Relaxed structures: Na2Se

In Na2Se, a fraction x of the Na atoms was replaced by K. Every composition used one cell of 12 atoms with 8 of these sites, and the atoms and the lattice relaxed.

KNaSe (F-43m), relaxed in PBEsol (VASP):
{"group": "F-43m", "cell": {"a": 7.245}, "sites": [["K", "4d", 0.25, 0.25, 0.75], ["Na", "4c", 0.25, 0.25, 0.25], ["Se", "4a", 0, 0, 0]]}

KNaSe (F-43m), relaxed in LDA (Quantum ESPRESSO):
{"group": "F-43m", "cell": {"a": 7.103}, "sites": [["K", "4d", 0.25, 0.25, 0.75], ["Na", "4c", 0.25, 0.25, 0.25], ["Se", "4a", 0, 0, 0]]}

KNaSe (F-43m), relaxed in PBEsol+D3(BJ) (SIESTA):
{"group": "F-43m", "cell": {"a": 7.12}, "sites": [["K", "4d", 0.25, 0.25, 0.75], ["Na", "4c", 0.25, 0.25, 0.25], ["Se", "4a", 0, 0, 0]]}

K2Se (Fm-3m), relaxed in PBEsol+D3(BJ) (SIESTA):
{"group": "Fm-3m", "cell": {"a": 7.473}, "sites": [["K", "8c", 0.25, 0.25, 0.25], ["Se", "4a", 0, 0, 0]]}
